Relaxed structures: SnGe3Te4

One point defect at a time was put into SnGe3Te4: Ge vacancy; Te-on-Ge antisite; Ge-on-Sn antisite. The perfect cell has 32 atoms. Its lattice was held, and the atoms relaxed.

A neutral Ge vacancy in SnGe3Te4 (R3m), 32-atom cell, relaxed in r2SCAN:
31
Lattice="-8.5332 4.9266 -3.7542 -8.5332 -4.9266 3.7542 0 9.8532 3.7542" pbc="T T T"
Sn -8.533 4.945 -3.713
Sn -12.744 7.418 0.027
Sn -4.322 7.418 0.027
Ge -14.969 3.692 0.161
Ge -10.601 3.669 0.18
Ge -6.465 3.669 0.18
Ge -2.097 3.692 0.161
Ge -10.707 11.046 0.17
Ge -6.36 11.046 0.17
Te -14.859 1.256 1.547
Te -2.207 1.256 1.547
Te -10.726 1.215 1.559
Te -6.34 1.215 1.559
Te -8.533 4.822 1.588
Te -12.794 4.853 1.588
Te -4.272 4.853 1.588
Te -10.671 8.723 1.615
Te -6.396 8.723 1.615
Te -8.533 12.247 1.592
Ge -8.533 2.573 3.718
Ge -12.736 9.817 3.747
Sn -8.533 9.825 3.722
Ge -4.33 9.817 3.747
Ge -10.664 6.175 3.851
Ge -6.403 6.175 3.851
Te -8.533 0.024 5.272
Te -10.59 3.765 5.271
Te -6.476 3.765 5.271
Te -8.533 7.321 5.337
Te -12.755 7.408 5.269
Te -4.312 7.408 5.269

A neutral Ge vacancy in SnGe3Te4 (R3m), 32-atom cell, relaxed in PBEsol:
31
Lattice="-8.4775 4.8945 -3.5567 -8.4775 -4.8945 3.5567 0 9.789 3.5567" pbc="T T T"
Ge -14.905 3.663 0.092
Ge -10.514 3.691 0.078
Ge -6.441 3.691 0.078
Ge -2.05 3.663 0.092
Ge -10.65 10.982 0.079
Ge -6.305 10.982 0.079
Te -14.792 1.225 1.529
Te -2.163 1.225 1.529
Te -10.624 1.231 1.553
Te -6.331 1.231 1.553
Te -8.477 4.85 1.572
Te -12.716 4.857 1.577
Te -4.239 4.857 1.577
Te -10.607 8.623 1.594
Te -6.348 8.623 1.594
Te -8.477 12.197 1.581
Sn -12.753 2.434 3.482
Sn -4.202 2.434 3.482
Ge -8.477 2.505 3.454
Ge -12.677 9.761 3.472
Sn -8.477 9.75 3.456
Ge -4.278 9.761 3.472
Ge -10.633 6.137 3.583
Ge -6.322 6.137 3.583
Te -8.477 0.046 5.07
Te -10.559 3.706 5.08
Te -6.396 3.706 5.08
Te -8.477 7.307 5.133
Te -12.697 7.355 5.08
Te -4.258 7.355 5.08
Sn -8.477 4.881 7.057

A neutral Te-on-Ge antisite in SnGe3Te4 (R3m), 32-atom cell, relaxed in r2SCAN:
32
Lattice="-8.5332 4.9266 -3.7542 -8.5332 -4.9266 3.7542 0 9.8532 3.7542" pbc="T T T"
Te -8.533 7.398 -0.079
Ge -12.731 -0.038 0.052
Ge -4.336 -0.038 0.052
Ge -14.94 3.694 0.122
Ge -2.127 3.694 0.122
Ge -10.666 3.644 0.187
Ge -6.401 3.644 0.187
Ge -10.706 11.11 0.183
Ge -6.36 11.11 0.183
Te -14.91 1.252 1.529
Te -2.156 1.252 1.529
Te -10.738 1.219 1.563
Te -6.328 1.219 1.563
Te -12.811 4.877 1.576
Te -4.255 4.877 1.576
Te -8.533 12.294 1.582
Te -8.533 4.68 1.737
Te -10.848 8.788 1.76
Te -6.218 8.788 1.76
Sn -12.802 2.457 3.676
Sn -4.264 2.457 3.676
Sn -8.533 9.851 3.662
Ge -8.533 2.556 3.791
Ge -10.664 6.159 3.874
Ge -6.402 6.159 3.874
Te -8.533 -0.008 5.289
Te -10.606 3.714 5.259
Te -6.461 3.714 5.259
Te -8.533 7.346 5.305
Te -12.771 7.435 5.281
Te -4.296 7.435 5.281
Sn -8.533 4.915 7.396

A neutral Te-on-Ge antisite in SnGe3Te4 (R3m), 32-atom cell, relaxed in PBEsol:
32
Lattice="-8.4775 4.8945 -3.5567 -8.4775 -4.8945 3.5567 0 9.789 3.5567" pbc="T T T"
Te -8.477 7.348 -0.063
Ge -14.849 3.678 0.033
Ge -2.106 3.678 0.033
Ge -10.588 3.629 0.067
Ge -6.367 3.629 0.067
Ge -10.646 11.049 0.062
Ge -6.309 11.049 0.062
Te -14.793 1.23 1.514
Te -10.637 1.222 1.544
Te -6.318 1.222 1.544
Te -2.162 1.23 1.514
Te -12.719 4.861 1.557
Te -4.236 4.861 1.557
Te -8.477 12.213 1.559
Te -8.477 4.706 1.662
Te -10.745 8.692 1.679
Te -6.21 8.692 1.679
Sn -12.706 2.434 3.455
Sn -4.249 2.434 3.455
Ge -8.477 2.486 3.54
Sn -8.477 9.782 3.45
Ge -10.618 6.115 3.608
Ge -6.337 6.115 3.608
Ge -12.685 9.761 3.55
Ge -4.27 9.761 3.55
Te -8.477 0.023 5.065
Te -10.557 3.683 5.081
Te -6.398 3.683 5.081
Te -8.477 7.31 5.101
Te -12.703 7.374 5.082
Te -4.252 7.374 5.082
Sn -8.477 4.879 6.995

A neutral Ge-on-Sn antisite in SnGe3Te4 (R3m), 32-atom cell, relaxed in r2SCAN:
{"group": "R3m", "cell": {"a": 17.066, "c": 11.262}, "sites": [["Ge", "3a", 0, 0, 0.9967], ["Ge", "9b", 0.0838, 0.1677, 0.6549], ["Ge", "9b", 0.1652, 0.0826, 0.3206], ["Ge", "18c", 0.0003, 0.2488, 0.9891], ["Sn", "9b", 0.0012, 0.5006, 0.0045], ["Te", "3a", 0, 0, 0.5293], ["Te", "9b", 0, 0.5, 0.5296], ["Te", "9b", 0.0808, 0.1616, 0.1925], ["Te", "9b", 0.1638, 0.0819, 0.8656], ["Te", "18c", 0.0043, 0.2532, 0.5287]]}

A neutral Ge-on-Sn antisite in SnGe3Te4 (R3m), 32-atom cell, relaxed in PBEsol:
{"group": "R3m", "cell": {"a": 16.955, "c": 10.67}, "sites": [["Ge", "3a", 0, 0, 0.0041], ["Ge", "9b", 0.0831, 0.1662, 0.6624], ["Ge", "9b", 0.1662, 0.0831, 0.3273], ["Ge", "18c", 0.0007, 0.2495, 0.9956], ["Sn", "9b", 0.0006, 0.5003, 0.0071], ["Te", "3a", 0, 0, 0.5239], ["Te", "9b", 0.0807, 0.1614, 0.1853], ["Te", "9b", 0.1636, 0.0818, 0.86], ["Te", "9b", 0.1667, 0.3334, 0.8572], ["Te", "18c", 0.003, 0.2519, 0.5227]]}
